Relaxed structures: HfTi3O8

One point defect at a time was put into HfTi3O8: O vacancy (site 1 of 3); Ti vacancy (site 1 of 2). The perfect cell has 36 atoms. Its lattice was held, and the atoms relaxed.

A neutral O vacancy (site 1 of 3) in HfTi3O8 (Immm), 36-atom cell, relaxed in PBEsol (Quantum ESPRESSO):
35
Lattice="0 -6.5521 0 0 0 6.6032 -9.0415 3.276 3.3016" pbc="T T T"
O -3.021 0.025 1.256
O -2.996 -3.371 2.025
O -1.372 -5.29 3.302
Ti -1.548 -3.353 3.302
Ti -7.55 -3.274 3.302
Ti -4.546 -3.233 3.302
O -1.583 -1.359 3.302
O -7.483 -1.322 3.302
O -4.561 -1.29 3.302
Ti -0.237 -0.2 3.302
Hf -9 0.025 3.302
Ti -6.067 -0.042 3.302
Hf -3.132 0.148 3.302
O -7.431 1.329 3.302
O -4.722 1.356 3.302
O -2.996 -3.371 4.579
O -6.052 -3.19 4.591
O -9.029 3.265 4.626
O -3.021 0.025 5.347
O -6.093 -0.068 5.353
O -8.962 -0.02 5.375
O -4.418 -4.624 6.603
O -1.519 -4.6 6.603
Hf -5.817 -3.336 6.603
Ti -2.896 -3.305 6.603
O -4.361 -1.972 6.603
O -1.565 -1.963 6.603
Ti -4.498 -0.079 6.603
Ti -1.498 0.006 6.603
Ti -7.528 0.32 6.603
O -7.576 2.157 6.603
O -8.962 -0.02 7.832
O -6.093 -0.068 7.853
O -6.052 -3.19 8.615
O -9.029 3.265 8.581

A neutral Ti vacancy (site 1 of 2) in HfTi3O8 (Immm), 36-atom cell, spin-polarized, relaxed in PBEsol (Quantum ESPRESSO):
35
Lattice="0 -6.5521 0 0 0 6.6032 -9.0415 3.276 3.3016" pbc="T T T"
O -3.032 0 1.249
O -0.071 0 1.309
O -2.752 -3.276 1.89
O -1.413 -5.24 3.302
Ti -7.393 -3.276 3.302
Ti -1.595 -3.276 3.302
O -7.509 -1.316 3.302
O -1.413 -1.312 3.302
O -4.642 -1.211 3.302
Ti -6.062 0 3.302
Hf -3.003 0 3.302
Ti -0.004 0 3.302
O -4.642 1.211 3.302
O -7.509 1.316 3.302
O -6.173 -3.276 4.605
O -2.752 -3.276 4.713
O -8.99 0 5.349
O -6.026 0 5.328
O -0.071 0 5.294
O -3.032 0 5.355
O -4.435 -4.592 6.603
O -1.584 -4.621 6.603
Hf -6.013 -3.276 6.603
Ti -3.037 -3.276 6.603
Hf -0.018 -3.276 6.603
O -7.619 -1.96 6.603
O -4.435 -1.96 6.603
O -1.584 -1.931 6.603
Ti -7.583 0 6.603
Ti -4.519 0 6.603
Ti -1.462 0 6.603
O -7.619 1.96 6.603
O -8.99 0 7.858
O -6.026 0 7.879
O -6.173 -3.276 8.601
